K2NaGaH6 (Fm-3m)

K2NaGaH6 was built from K3AlH6 (Fm-3m) by replacing Al by Ga, then replacing 33.3% of the K by Na in an ordered pattern.

The geometry is from HSE06 (VASP, 520 eV cutoff) under symmetry constraints. Single-point runs followed with G0W0@HSE06 (VASP). Values from r2SCAN (VASP) follow a separate relaxation.

Computing times, on virtual CPUs of a shared Intel Xeon server
Method | k-points | One run
HSE06 (VASP) | 4×4×4 | not given
r2SCAN (VASP) | 5×5×5 | not given
r2SCAN+D3(BJ) (GPAW) | 5×5×5 | 68 s on 2 CPUs
HSE12s (VASP) | 3×3×3 | not given
G0W0@HSE06 (VASP) | 4×4×4 | not given
evGW0@PBEsol (VASP) | 4×4×4 | not given
One run is the wall time to compute the 10-atom cell from scratch, at fixed geometry with those k-points, plus any analysis of its bands, orbitals and charges, which differs between methods. Semilocal runs correct the energies, forces and stresses of HSE06 (VASP) and HSE12s (VASP) for a coarse k-mesh, and a single run's time leaves them out.

The G0W0@HSE06 gap is rough, as its basis and k-mesh aren't fully converged.

The crystal is cubic (Fm-3m). Its primitive cell in POSCAR format:
K2NaGaH6
1.0
0 4.0535 4.0535
4.0535 0 4.0535
4.0535 4.0535 0
H Ga Na K
6 1 1 2
Direct
0.72 0.28 0.28
0.28 0.72 0.72
0.28 0.72 0.28
0.72 0.28 0.72
0.28 0.28 0.72
0.72 0.72 0.28
0.5 0.5 0.5
0 0 0
0.25 0.25 0.25
0.75 0.75 0.75

Property | Method and value
Band gap (eV) | HSE06 gives 1.98, G0W0@HSE06 gives 3.51, r2SCAN gives 1.51
Formation energy (eV/atom) | HSE06 gives −0.155, r2SCAN gives −0.220
Volume per atom (Å³) | HSE06 gives 13.32, r2SCAN gives 13.03
Harmonic-mean electron mass (m_e) | r2SCAN gives 0.362
Harmonic-mean hole mass (m_e) | r2SCAN gives 0.81

In HSE06 the gap is indirect; the valence edge is mainly H s; the conduction edge is mainly Ga s and Na s. The self-consistent evGW0@PBEsol in the program VASP gives a band gap of 3.12 eV. All-electron LDA in the program FLEUR disagrees on the band gap, giving 0.52 eV.

At 0 K, PBEsol in the program VASP finds no imaginary vibration at the zone centre.